Relaxed structures: ScCuGe

The amount of In in ScCuGe was varied, by putting it in place of one Ge atom (next to 6 Cu and 3 Sc) in cells of 54, 27 and 18 atoms. In each cell the atoms and the lattice relaxed.

ScCuGe (P-62m), relaxed in AM05 (VASP):
{"group": "P-62m", "cell": {"a": 6.44, "c": 3.953}, "sites": [["Cu", "3g", 0, 0.2413, 0.5], ["Ge", "1a", 0, 0, 0], ["Ge", "2d", "1/3", "2/3", 0.5], ["Sc", "3f", 0, 0.5699, 0]]}

ScCuGe (P-62m), relaxed in LAK (VASP):
{"group": "P-62m", "cell": {"a": 6.574, "c": 4.015}, "sites": [["Cu", "3g", 0, 0.2429, 0.5], ["Ge", "1a", 0, 0, 0], ["Ge", "2d", "1/3", "2/3", 0.5], ["Sc", "3f", 0, 0.5704, 0]]}

ScCuGe (P-62m), relaxed in HSE06 (our DFT code):
{"group": "P-62m", "cell": {"a": 6.532, "c": 3.974}, "sites": [["Cu", "3g", 0, 0.2429, 0.5], ["Ge", "1a", 0, 0, 0], ["Ge", "2d", "1/3", "2/3", 0.5], ["Sc", "3f", 0, 0.5712, 0]]}

ScCuGe (P-62m), relaxed in HISS (our DFT code):
{"group": "P-62m", "cell": {"a": 6.521, "c": 3.96}, "sites": [["Cu", "3g", 0, 0.2429, 0.5], ["Ge", "1a", 0, 0, 0], ["Ge", "2d", "1/3", "2/3", 0.5], ["Sc", "3f", 0, 0.5716, 0]]}

In substituting for Ge (next to 6 Cu and 3 Sc) in ScCuGe (P-62m), 5.56% In, relaxed in r2SCAN (our DFT code):
{"group": "R3m", "cell": {"a": 11.273, "c": 23.908}, "sites": [["Cu", "9b", 0.1611, 0.0805, 0.2498], ["Cu", "9b", 0.1612, 0.0806, 0.7495], ["Cu", "9b", 0.1612, 0.0806, 0.4173], ["Cu", "9b", 0.1615, 0.0807, 0.5835], ["Cu", "9b", 0.1657, 0.0829, 0.9133], ["Cu", "9b", 0.166, 0.083, 0.0867], ["Ge", "3a", 0, 0, 0.167], ["Ge", "3a", 0, 0, 0.3336], ["Ge", "3a", 0, 0, 0.5004], ["Ge", "3a", 0, 0, 0.6665], ["Ge", "3a", 0, 0, 0.8327], ["Ge", "18c", 0.001, 0.3336, 0.2496], ["Ge", "18c", 0.0011, 0.3338, 0.417], ["In", "3a", 0, 0, 0], ["Sc", "9b", 0.0386, 0.5193, 0.6667], ["Sc", "9b", 0.0433, 0.5216, 0.3333], ["Sc", "9b", 0.0462, 0.5231, 0], ["Sc", "9b", 0.0476, 0.5238, 0.8331], ["Sc", "9b", 0.0485, 0.5243, 0.5003], ["Sc", "9b", 0.049, 0.5245, 0.1665]]}

In substituting for Ge (next to 6 Cu and 3 Sc) in ScCuGe (P-62m), 5.56% In, relaxed in PBEsol (our DFT code):
{"group": "R3m", "cell": {"a": 11.165, "c": 23.782}, "sites": [["Cu", "9b", 0.1609, 0.0805, 0.2499], ["Cu", "9b", 0.161, 0.0805, 0.4173], ["Cu", "9b", 0.1611, 0.0806, 0.7495], ["Cu", "9b", 0.1613, 0.0806, 0.5834], ["Cu", "9b", 0.1651, 0.0825, 0.9131], ["Cu", "9b", 0.1653, 0.0826, 0.0868], ["Ge", "3a", 0, 0, 0.1672], ["Ge", "3a", 0, 0, 0.3336], ["Ge", "3a", 0, 0, 0.5004], ["Ge", "3a", 0, 0, 0.6665], ["Ge", "3a", 0, 0, 0.8325], ["Ge", "18c", 0.0009, 0.3336, 0.2497], ["Ge", "18c", 0.0009, 0.3337, 0.417], ["In", "3a", 0, 0, 0], ["Sc", "9b", 0.0381, 0.519, 0.6667], ["Sc", "9b", 0.0433, 0.5217, 0.3333], ["Sc", "9b", 0.0458, 0.5229, 0], ["Sc", "9b", 0.0468, 0.5234, 0.8331], ["Sc", "9b", 0.0478, 0.5239, 0.5003], ["Sc", "9b", 0.0483, 0.5242, 0.1665]]}

In substituting for Ge (next to 6 Cu and 3 Sc) in ScCuGe (P-62m), 5.56% In, relaxed in HSE06 (our DFT code):
{"group": "R3m", "cell": {"a": 11.333, "c": 23.982}, "sites": [["Cu", "9b", 0.1611, 0.0806, 0.2497], ["Cu", "9b", 0.1612, 0.0806, 0.4173], ["Cu", "9b", 0.1613, 0.0807, 0.7496], ["Cu", "9b", 0.1616, 0.0808, 0.5834], ["Cu", "9b", 0.1658, 0.0829, 0.9134], ["Cu", "9b", 0.166, 0.083, 0.0866], ["Ge", "3a", 0, 0, 0.1669], ["Ge", "3a", 0, 0, 0.3336], ["Ge", "3a", 0, 0, 0.5004], ["Ge", "3a", 0, 0, 0.6665], ["Ge", "3a", 0, 0, 0.8328], ["Ge", "18c", 0.001, 0.3335, 0.2497], ["Ge", "18c", 0.0011, 0.3337, 0.417], ["In", "3a", 0, 0, 0], ["Sc", "9b", 0.0382, 0.5191, 0.6667], ["Sc", "9b", 0.0425, 0.5213, 0.3333], ["Sc", "9b", 0.0455, 0.5227, 0], ["Sc", "9b", 0.047, 0.5235, 0.833], ["Sc", "9b", 0.048, 0.524, 0.5003], ["Sc", "9b", 0.0483, 0.5242, 0.1665]]}

In substituting for Ge (next to 6 Cu and 3 Sc) in ScCuGe (P-62m), 5.56% In, relaxed in HISS (our DFT code):
{"group": "R3m", "cell": {"a": 11.312, "c": 23.9}, "sites": [["Cu", "9b", 0.161, 0.0805, 0.2497], ["Cu", "9b", 0.1612, 0.0806, 0.4173], ["Cu", "9b", 0.1612, 0.0806, 0.7496], ["Cu", "9b", 0.1615, 0.0808, 0.5834], ["Cu", "9b", 0.1658, 0.0829, 0.9134], ["Cu", "9b", 0.166, 0.083, 0.0866], ["Ge", "3a", 0, 0, 0.1668], ["Ge", "3a", 0, 0, 0.3336], ["Ge", "3a", 0, 0, 0.5004], ["Ge", "3a", 0, 0, 0.6665], ["Ge", "3a", 0, 0, 0.8328], ["Ge", "18c", 0.001, 0.3335, 0.2496], ["Ge", "18c", 0.0011, 0.3337, 0.417], ["In", "3a", 0, 0, 0], ["Sc", "9b", 0.0384, 0.5192, 0.6667], ["Sc", "9b", 0.0424, 0.5212, 0.3333], ["Sc", "9b", 0.0454, 0.5227, 0], ["Sc", "9b", 0.0472, 0.5236, 0.833], ["Sc", "9b", 0.0482, 0.5241, 0.5004], ["Sc", "9b", 0.0485, 0.5242, 0.1665]]}

In substituting for Ge (next to 6 Cu and 3 Sc) in ScCuGe (P-62m), 11.1% In, relaxed in r2SCAN (our DFT code):
{"group": "R3m", "cell": {"a": 11.297, "c": 12.005}, "sites": [["Cu", "9b", 0.0803, 0.1605, 0.4987], ["Cu", "9b", 0.0825, 0.165, 0.828], ["Cu", "9b", 0.0828, 0.1657, 0.1737], ["Ge", "3a", 0, 0, 0.3334], ["Ge", "3a", 0, 0, 0.666], ["Ge", "18c", 0.0012, 0.3341, 0.1665], ["In", "3a", 0, 0, 0.0011], ["Sc", "9b", 0.1865, 0.373, 0.6662], ["Sc", "9b", 0.1881, 0.3762, 0.9994], ["Sc", "9b", 0.1901, 0.3802, 0.3341]]}

In substituting for Ge (next to 6 Cu and 3 Sc) in ScCuGe (P-62m), 11.1% In, relaxed in PBEsol (our DFT code):
{"group": "R3m", "cell": {"a": 11.187, "c": 11.946}, "sites": [["Cu", "9b", 0.0803, 0.1605, 0.4987], ["Cu", "9b", 0.0822, 0.1643, 0.8277], ["Cu", "9b", 0.0825, 0.165, 0.174], ["Ge", "3a", 0, 0, 0.3338], ["Ge", "3a", 0, 0, 0.6655], ["Ge", "18c", 0.001, 0.3339, 0.1665], ["In", "3a", 0, 0, 0.0011], ["Sc", "9b", 0.1862, 0.3724, 0.6661], ["Sc", "9b", 0.1881, 0.3761, 0.9995], ["Sc", "9b", 0.1899, 0.3798, 0.3341]]}

In substituting for Ge (next to 6 Cu and 3 Sc) in ScCuGe (P-62m), 11.1% In, relaxed in HSE06 (our DFT code):
{"group": "R3m", "cell": {"a": 11.362, "c": 12.036}, "sites": [["Cu", "9b", 0.0803, 0.1607, 0.4986], ["Cu", "9b", 0.0825, 0.1651, 0.8283], ["Cu", "9b", 0.0829, 0.1658, 0.1735], ["Ge", "3a", 0, 0, 0.3333], ["Ge", "3a", 0, 0, 0.6661], ["Ge", "18c", 0.0012, 0.3342, 0.1665], ["In", "3a", 0, 0, 0.0011], ["Sc", "9b", 0.1865, 0.373, 0.6662], ["Sc", "9b", 0.1879, 0.3757, 0.9994], ["Sc", "9b", 0.1899, 0.3798, 0.3341]]}

In substituting for Ge (next to 6 Cu and 3 Sc) in ScCuGe (P-62m), 11.1% In, relaxed in HISS (our DFT code):
{"group": "R3m", "cell": {"a": 11.343, "c": 11.994}, "sites": [["Cu", "9b", 0.0803, 0.1606, 0.4987], ["Cu", "9b", 0.0825, 0.1651, 0.8283], ["Cu", "9b", 0.0829, 0.1658, 0.1734], ["Ge", "3a", 0, 0, 0.3332], ["Ge", "3a", 0, 0, 0.6662], ["Ge", "18c", 0.0012, 0.3342, 0.1665], ["In", "3a", 0, 0, 0.0011], ["Sc", "9b", 0.1866, 0.3731, 0.6662], ["Sc", "9b", 0.1878, 0.3756, 0.9994], ["Sc", "9b", 0.1899, 0.3798, 0.3341]]}

In substituting for Ge (next to 6 Cu and 3 Sc) in ScCuGe (P-62m), 16.7% In, relaxed in r2SCAN (our DFT code):
{"group": "P-62m", "cell": {"a": 6.539, "c": 8.038}, "sites": [["Cu", "6i", 0, 0.2474, 0.2611], ["Ge", "1b", 0, 0, 0.5], ["Ge", "4h", "1/3", "2/3", 0.2527], ["In", "1a", 0, 0, 0], ["Sc", "3f", 0, 0.5497, 0], ["Sc", "3g", 0, 0.5739, 0.5]]}

In substituting for Ge (next to 6 Cu and 3 Sc) in ScCuGe (P-62m), 16.7% In, relaxed in PBEsol (our DFT code):
{"group": "P-62m", "cell": {"a": 6.474, "c": 8.0}, "sites": [["Cu", "6i", 0, 0.2467, 0.2388], ["Ge", "1a", 0, 0, 0], ["Ge", "4h", "1/3", "2/3", 0.2475], ["In", "1b", 0, 0, 0.5], ["Sc", "3f", 0, 0.5729, 0], ["Sc", "3g", 0, 0.5502, 0.5]]}

In substituting for Ge (next to 6 Cu and 3 Sc) in ScCuGe (P-62m), 16.7% In, relaxed in AM05 (VASP):
{"group": "P-62m", "cell": {"a": 6.481, "c": 8.018}, "sites": [["Cu", "6i", 0, 0.246, 0.261], ["Ge", "1b", 0, 0, 0.5], ["Ge", "4h", "1/3", "2/3", 0.2524], ["In", "1a", 0, 0, 0], ["Sc", "3f", 0, 0.5502, 0], ["Sc", "3g", 0, 0.5724, 0.5]]}

In substituting for Ge (next to 6 Cu and 3 Sc) in ScCuGe (P-62m), 16.7% In, relaxed in LAK (VASP):
{"group": "P-62m", "cell": {"a": 6.615, "c": 8.166}, "sites": [["Cu", "6i", 0, 0.247, 0.2625], ["Ge", "1b", 0, 0, 0.5], ["Ge", "4h", "1/3", "2/3", 0.2528], ["In", "1a", 0, 0, 0], ["Sc", "3f", 0, 0.5469, 0], ["Sc", "3g", 0, 0.5719, 0.5]]}

In substituting for Ge (next to 6 Cu and 3 Sc) in ScCuGe (P-62m), 16.7% In, relaxed in HSE06 (our DFT code):
{"group": "P-62m", "cell": {"a": 6.593, "c": 8.025}, "sites": [["Cu", "6i", 0, 0.2487, 0.2614], ["Ge", "1b", 0, 0, 0.5], ["Ge", "4h", "1/3", "2/3", 0.2528], ["In", "1a", 0, 0, 0], ["Sc", "3f", 0, 0.5496, 0], ["Sc", "3g", 0, 0.5747, 0.5]]}

In substituting for Ge (next to 6 Cu and 3 Sc) in ScCuGe (P-62m), 16.7% In, relaxed in HISS (our DFT code):
{"group": "P-62m", "cell": {"a": 6.586, "c": 7.989}, "sites": [["Cu", "6i", 0, 0.249, 0.2616], ["Ge", "1b", 0, 0, 0.5], ["Ge", "4h", "1/3", "2/3", 0.2529], ["In", "1a", 0, 0, 0], ["Sc", "3f", 0, 0.5493, 0], ["Sc", "3g", 0, 0.5753, 0.5]]}
